Relaxed structures: Hf3N2

Films of Hf3N2 with (10-11) faces were cut to different thicknesses. Each has the bulk's composition, and bare surfaces. The in-plane lattice was held at the bulk's, and all atoms relaxed.

Hf3N2 (R-3c), relaxed in r2SCAN (VASP):
{"group": "R-3c", "cell": {"a": 5.553, "c": 15.419}, "sites": [["Hf", "18e", 0, 0.3263, 0.25], ["N", "12c", 0, 0, 0.1621]]}

Hf3N2 (R-3c), relaxed in PBEsol (Quantum ESPRESSO):
{"group": "R-3c", "cell": {"a": 5.53, "c": 15.355}, "sites": [["Hf", "18e", 0, 0.3263, 0.75], ["N", "12c", 0, 0, 0.1619]]}

The (10-11) surface of Hf3N2 (R-3c), 4.6 Å film, relaxed in r2SCAN (VASP):
10
Lattice="5.5526 0 0 -2.7763 5.3839 0 0 0 16.8695" pbc="T T F"
Hf 1.624 1.169 6.658
N -0.142 2.203 6.89
Hf -1.638 3.599 7.332
N 0 5.033 7.74
Hf 4.603 0.735 8.22
Hf 0.95 3.215 8.65
N 2.777 4.302 9.129
Hf 1.638 0.351 9.537
N 0.142 1.748 9.98
Hf 3.928 2.781 10.212

The (10-11) surface of Hf3N2 (R-3c), 4.6 Å film, relaxed in PBEsol (Quantum ESPRESSO):
10
Lattice="5.5296 0 0 -2.7648 5.3618 0 0 0 16.8695" pbc="T T F"
Hf 1.643 1.174 6.675
N -0.118 2.213 6.903
Hf -1.634 3.595 7.32
N -0.007 5.014 7.747
Hf 4.591 0.73 8.205
Hf 0.939 3.204 8.664
N 2.772 4.282 9.122
Hf 1.634 0.339 9.55
N 0.118 1.722 9.967
Hf 3.886 2.761 10.195

The (10-11) surface of Hf3N2 (R-3c), 6.8 Å film, relaxed in r2SCAN (VASP):
15
Lattice="5.5526 0 0 -2.7763 5.3839 0 0 0 19.1526" pbc="T T F"
Hf 1.672 1.216 6.632
N -0.081 2.244 6.924
Hf -1.618 3.64 7.343
N 0.014 5.029 7.635
Hf 4.641 0.686 8.104
Hf 0.951 3.188 8.765
N 2.805 4.35 9.124
Hf 1.818 0.271 9.576
N 0.029 1.576 10.029
Hf 3.728 2.738 10.387
Hf 1.865 5.24 11.048
N 2.791 0.897 11.517
Hf 1.158 2.286 11.809
N 2.695 3.682 12.228
Hf -1.105 4.71 12.52

The (10-11) surface of Hf3N2 (R-3c), 6.8 Å film, relaxed in PBEsol (Quantum ESPRESSO):
15
Lattice="5.5296 0 0 -2.7648 5.3618 0 0 0 19.1526" pbc="T T F"
Hf 1.683 1.209 6.65
N -0.062 2.252 6.936
Hf -1.632 3.622 7.348
N 0.014 5.001 7.652
Hf 4.62 0.692 8.109
Hf 0.938 3.186 8.759
N 2.793 4.329 9.137
Hf 1.802 0.27 9.576
N 0.028 1.572 10.015
Hf 3.703 2.716 10.393
Hf 1.855 5.209 11.043
N 2.779 0.9 11.5
Hf 1.133 2.279 11.805
N 2.703 3.65 12.216
Hf -1.082 4.693 12.503

The (10-11) surface of Hf3N2 (R-3c), 9.1 Å film, relaxed in r2SCAN (VASP):
20
Lattice="5.5526 0 0 -2.7763 5.3839 0 0 0 21.4357" pbc="T T F"
Hf 1.65 1.21 6.631
N -0.112 2.226 6.903
Hf -1.648 3.637 7.339
N -0.013 5.02 7.636
Hf 4.617 0.684 8.114
Hf 0.929 3.198 8.719
N 2.79 4.336 9.112
Hf 1.789 0.276 9.586
N -0.001 1.542 9.992
Hf 3.718 2.738 10.35
Hf 1.835 5.163 11.086
N 2.777 0.975 11.443
Hf 0.987 2.241 11.85
N 2.763 3.565 12.324
Hf -0.929 4.703 12.716
Hf 3.712 1.833 13.322
N 0.013 2.881 13.8
Hf 1.648 4.264 14.096
N 2.888 0.291 14.532
Hf 1.126 1.307 14.805

The (10-11) surface of Hf3N2 (R-3c), 9.1 Å film, relaxed in PBEsol (Quantum ESPRESSO):
20
Lattice="5.5296 0 0 -2.7648 5.3618 0 0 0 21.4357" pbc="T T F"
Hf 1.67 1.203 6.654
N -0.084 2.232 6.921
Hf -1.652 3.621 7.348
N -0.006 4.994 7.66
Hf 4.602 0.688 8.121
Hf 0.921 3.189 8.724
N 2.78 4.318 9.128
Hf 1.785 0.271 9.594
N -0.002 1.541 9.99
Hf 3.694 2.722 10.352
Hf 1.836 5.146 11.084
N 2.766 0.965 11.446
Hf 0.98 2.236 11.842
N 2.749 3.551 12.308
Hf -0.921 4.68 12.712
Hf 3.692 1.819 13.314
N 0.006 2.874 13.776
Hf 1.652 4.248 14.087
N 2.849 0.275 14.514
Hf 1.095 1.304 14.782
